Relaxed structures: IrCoSi4

In IrCoSi4 at 2 GPa, every Co atom was replaced by Pd or Pt. Each began in the structure of IrCoSi4, and the atoms and the lattice relaxed at 2 GPa within its symmetry.

IrCoSi4 (R-3m), at 2 GPa, relaxed in r2SCAN (VASP):
{"group": "R-3m", "cell": {"a": 3.84, "c": 19.307}, "sites": [["Co", "3b", 0, 0, 0.5], ["Ir", "3a", 0, 0, 0], ["Si", "6c", 0, 0, 0.1292], ["Si", "6c", 0, 0, 0.3838]]}

IrPdSi4 (R-3m), at 2 GPa, relaxed in r2SCAN (VASP):
{"group": "R-3m", "cell": {"a": 4.023, "c": 19.713}, "sites": [["Ir", "3a", 0, 0, 0], ["Pd", "3b", 0, 0, 0.5], ["Si", "6c", 0, 0, 0.1233], ["Si", "6c", 0, 0, 0.3732]]}

IrPtSi4 (R-3m), at 2 GPa, relaxed in r2SCAN (VASP):
{"group": "R-3m", "cell": {"a": 4.024, "c": 19.799}, "sites": [["Ir", "3a", 0, 0, 0], ["Pt", "3b", 0, 0, 0.5], ["Si", "6c", 0, 0, 0.1228], ["Si", "6c", 0, 0, 0.3731]]}
